Relaxed structures: V3RuNi3Si5

In V3RuNi3Si5, one V atom in 9 (site 2 of 3) was replaced by Cr, Nb or Ta. All runs used one cell of 36 atoms, in which the atoms and the lattice relaxed.

V3RuNi3Si5 (R3m), spin-polarized, relaxed in r2SCAN:
{"group": "R3m", "cell": {"a": 3.823, "c": 39.609}, "sites": [["Ni", "3a", 0, 0, 0.2479], ["Ni", "3a", 0, 0, 0.5038], ["Ni", "3a", 0, 0, 0.7497], ["Ru", "3a", 0, 0, 0.9982], ["Si", "3a", 0, 0, 0.0624], ["Si", "3a", 0, 0, 0.1877], ["Si", "3a", 0, 0, 0.3077], ["Si", "3a", 0, 0, 0.5625], ["Si", "3a", 0, 0, 0.6914], ["V", "3a", 0, 0, 0.4384], ["V", "3a", 0, 0, 0.8143], ["V", "3a", 0, 0, 0.9361]]}

Cr substituting for V (site 2 of 3) in V3RuNi3Si5 (R3m), 1 in 9, spin-polarized, relaxed in r2SCAN:
36
Lattice="5.7417 3.3143 -0.0001 -5.7417 3.3143 -0.0001 0 -2.2097 13.1843" pbc="T T T"
Si -1.917 1.106 0.959
Si 1.914 1.102 1.017
Si 0.003 4.42 0.959
Si 0.005 0.004 2.475
Si -1.919 3.318 2.475
Si 1.914 3.306 2.474
Ni -1.915 1.105 3.271
Ni 1.914 1.104 3.298
Ni 0.001 4.419 3.271
V -3.828 2.18 4.159
V -0.025 2.223 4.159
V 3.852 2.223 4.159
V -1.914 1.104 5.833
Cr 1.914 1.105 5.84
V 0 4.419 5.833
Ni -3.828 2.163 6.747
Ni -0.04 2.232 6.745
Ni 3.867 2.232 6.745
Si 0.023 0.014 7.412
Si -1.937 3.328 7.412
Si 1.914 3.286 7.412
Si -3.828 2.207 9.057
Si -0.002 2.211 9.058
Si 3.83 2.211 9.058
Ni -0.001 0.003 9.811
Ni -1.913 3.317 9.811
Ni 1.914 3.309 9.813
V -1.921 1.108 10.656
V 1.914 1.097 10.652
V 0.007 4.423 10.656
Si -0.02 0.013 12.175
Si -1.894 3.327 12.174
Si 1.914 3.29 12.18
Ru -5.725 1.118 13.112
Ru -1.931 1.118 13.112
Ru 1.914 1.079 13.112

Cr substituting for V (site 2 of 3) in V3RuNi3Si5 (R3m), 1 in 9, spin-polarized, relaxed in PBEsol:
36
Lattice="5.6964 3.2888 0.0002 -5.6964 3.2888 0.0002 0 -2.1917 13.1702" pbc="T T T"
Si -1.9 1.096 0.979
Si 1.899 1.095 1.005
Si 0.001 4.385 0.979
Si 0.003 0.002 2.499
Si -1.902 3.29 2.499
Si 1.899 3.285 2.498
Ni -1.899 1.096 3.275
Ni 1.899 1.096 3.302
Ni 0 4.385 3.275
V -3.798 2.18 4.159
V -0.011 2.198 4.159
V 3.808 2.198 4.159
V -1.899 1.097 5.834
Cr 1.899 1.097 5.77
V 0 4.386 5.834
Ni -3.798 2.171 6.754
Ni -0.019 2.205 6.754
Ni 3.817 2.205 6.754
Si 0.019 0.012 7.374
Si -1.918 3.301 7.374
Si 1.899 3.267 7.375
Si -3.798 2.193 9.049
Si -0.001 2.194 9.049
Si 3.798 2.194 9.049
Ni -0.001 0.002 9.79
Ni -1.898 3.291 9.79
Ni 1.899 3.288 9.791
V -1.901 1.098 10.642
V 1.899 1.094 10.639
V 0.003 4.387 10.642
Si -0.007 0.005 12.143
Si -1.892 3.294 12.143
Si 1.899 3.28 12.145
Ru -1.905 1.102 13.115
Ru 1.899 1.087 13.114
Ru 0.006 4.391 13.115

Nb substituting for V (site 2 of 3) in V3RuNi3Si5 (R3m), 1 in 9, spin-polarized, relaxed in r2SCAN:
36
Lattice="5.7422 3.3155 0.0002 -5.7422 3.3155 0.0002 0 -2.2096 13.2941" pbc="T T T"
Si 1.914 1.103 0.947
Si -1.915 1.106 0.991
Si 0.001 4.421 0.991
Si 0.007 0.004 2.464
Si -1.921 3.32 2.464
Si 1.914 3.307 2.463
Ni 1.914 1.106 3.244
Ni -1.915 1.105 3.287
Ni 0 4.421 3.287
V -3.828 2.181 4.162
V -0.027 2.225 4.162
V 3.855 2.225 4.162
V -1.913 1.106 5.889
Nb 1.914 1.105 5.858
V -0.001 4.421 5.889
Ni -3.828 2.182 6.838
Ni -0.025 2.225 6.84
Ni 3.853 2.225 6.84
Si -0.003 -0.002 7.525
Si -1.911 3.314 7.525
Si 1.914 3.32 7.525
Si -3.828 2.207 9.159
Si -0.004 2.214 9.159
Si 3.832 2.214 9.159
Ni 0.005 0.002 9.902
Ni -1.919 3.317 9.902
Ni 1.914 3.315 9.903
V -1.91 1.103 10.756
V 1.914 1.111 10.754
V -0.004 4.419 10.756
Si 0.012 -0.007 12.272
Si -1.926 3.308 12.272
Si 1.914 3.331 12.274
Ru -1.901 1.1 13.209
Ru 1.914 1.117 13.205
Ru -0.013 4.415 13.209

Nb substituting for V (site 2 of 3) in V3RuNi3Si5 (R3m), 1 in 9, spin-polarized, relaxed in PBEsol:
36
Lattice="5.7079 3.2954 0.0001 -5.7079 3.2954 0.0001 0 -2.1966 13.2561" pbc="T T T"
Si 1.903 1.098 0.946
Si -1.903 1.098 0.984
Si 0 4.394 0.984
Si 0.006 0.003 2.491
Si -1.909 3.299 2.491
Si 1.903 3.288 2.491
Ni 1.903 1.098 3.23
Ni -1.903 1.098 3.271
Ni 0 4.394 3.271
V -3.805 2.162 4.144
V -0.03 2.214 4.144
V 3.835 2.214 4.144
Nb 1.903 1.099 5.83
V -1.902 1.099 5.866
V 0 4.395 5.866
Ni -3.805 2.161 6.832
Ni -0.031 2.216 6.833
Ni 3.837 2.216 6.833
Si 0.001 0 7.475
Si -1.903 3.296 7.475
Si 1.903 3.296 7.475
Si -3.805 2.194 9.133
Si -0.003 2.199 9.133
Si 3.808 2.199 9.133
Ni 0.004 0.001 9.873
Ni -1.906 3.296 9.873
Ni 1.903 3.295 9.873
V -1.899 1.097 10.724
V 1.903 1.103 10.723
V -0.003 4.392 10.725
Si 0.01 -0.005 12.225
Si -1.912 3.29 12.225
Si 1.903 3.307 12.226
Ru -1.893 1.094 13.186
Ru 1.903 1.109 13.185
Ru -0.009 4.389 13.186

Ta substituting for V (site 2 of 3) in V3RuNi3Si5 (R3m), 1 in 9, spin-polarized, relaxed in r2SCAN:
36
Lattice="5.7449 3.3168 0 -5.7449 3.3168 0 0 -2.2113 13.2812" pbc="T T T"
Si -1.915 1.106 0.981
Si 1.915 1.104 0.963
Si 0 4.423 0.981
Si 0.01 0.006 2.463
Si -1.925 3.323 2.463
Si 1.915 3.306 2.461
Ni -1.915 1.106 3.277
Ni 1.915 1.106 3.27
Ni 0 4.423 3.277
V -3.83 2.172 4.158
V -0.035 2.231 4.159
V 3.865 2.231 4.159
V -1.914 1.106 5.883
Ta 1.915 1.105 5.851
V -0.001 4.422 5.883
Ni -3.83 2.183 6.827
Ni -0.024 2.225 6.827
Ni 3.854 2.225 6.827
Si -0.001 -0.001 7.515
Si -1.914 3.316 7.515
Si 1.915 3.318 7.515
Si -0.004 2.213 9.15
Si 3.833 2.213 9.15
Si -3.83 2.207 9.15
Ni 0.004 0.001 9.891
Ni -1.919 3.318 9.891
Ni 1.915 3.314 9.892
V -1.913 1.105 10.745
V 1.915 1.107 10.742
V -0.002 4.421 10.745
Si 0.004 -0.003 12.261
Si -1.919 3.314 12.261
Si 1.915 3.323 12.262
Ru -1.91 1.103 13.197
Ru 1.915 1.11 13.193
Ru -0.005 4.42 13.197

Ta substituting for V (site 2 of 3) in V3RuNi3Si5 (R3m), 1 in 9, spin-polarized, relaxed in PBEsol:
36
Lattice="5.7097 3.2965 0 -5.7097 3.2965 0 0 -2.1976 13.2461" pbc="T T T"
Si -1.903 1.099 0.972
Si 1.903 1.099 0.963
Si 0 4.395 0.972
Si 0.012 0.007 2.49
Si -1.915 3.303 2.49
Si 1.903 3.283 2.49
Ni -1.903 1.099 3.257
Ni 1.903 1.099 3.263
Ni 0 4.395 3.257
V -3.806 2.143 4.141
V -0.047 2.225 4.141
V 3.854 2.225 4.141
Ta 1.903 1.099 5.825
V -1.903 1.099 5.858
V 0 4.396 5.858
Ni -3.806 2.166 6.823
Ni -0.027 2.214 6.823
Ni 3.834 2.214 6.823
Si 0 0 7.469
Si -1.903 3.296 7.469
Si 1.903 3.297 7.469
Si -3.806 2.196 9.127
Si -0.002 2.199 9.127
Si 3.808 2.199 9.127
Ni 0.001 0.001 9.865
Ni -1.905 3.297 9.865
Ni 1.903 3.295 9.864
V -1.903 1.099 10.717
V 1.903 1.099 10.715
V 0 4.395 10.717
Si 0.001 -0.001 12.217
Si -1.905 3.296 12.217
Si 1.903 3.298 12.217
Ru -1.902 1.098 13.178
Ru 1.903 1.1 13.177
Ru -0.001 4.394 13.178
